Relaxed structures: LaAg7O12

In LaAg7O12, every La atom was replaced by Y, Pr or Lu. Each began in the structure of LaAg7O12, and the atoms and the lattice relaxed within its symmetry.

YAg7O12 (Im-3), relaxed in PBEsol (VASP):
{"group": "Im-3", "cell": {"a": 7.774}, "sites": [["Ag", "6b", 0, 0, 0.5], ["Ag", "8c", 0.25, 0.25, 0.25], ["O", "24g", 0, 0.2958, 0.1635], ["Y", "2a", 0, 0, 0]]}

PrAg7O12 (Im-3), relaxed in PBEsol (VASP):
{"group": "Im-3", "cell": {"a": 7.81}, "sites": [["Ag", "6b", 0, 0, 0.5], ["Ag", "8c", 0.25, 0.25, 0.25], ["O", "24g", 0, 0.3006, 0.1662], ["Pr", "2a", 0, 0, 0]]}

LuAg7O12 (Im-3), unstable to distortion according to a learned potential, relaxed in PBEsol (VASP):
{"group": "Im-3", "cell": {"a": 7.764}, "sites": [["Ag", "6b", 0, 0, 0.5], ["Ag", "8c", 0.25, 0.25, 0.25], ["Lu", "2a", 0, 0, 0], ["O", "24g", 0, 0.2942, 0.1626]]}
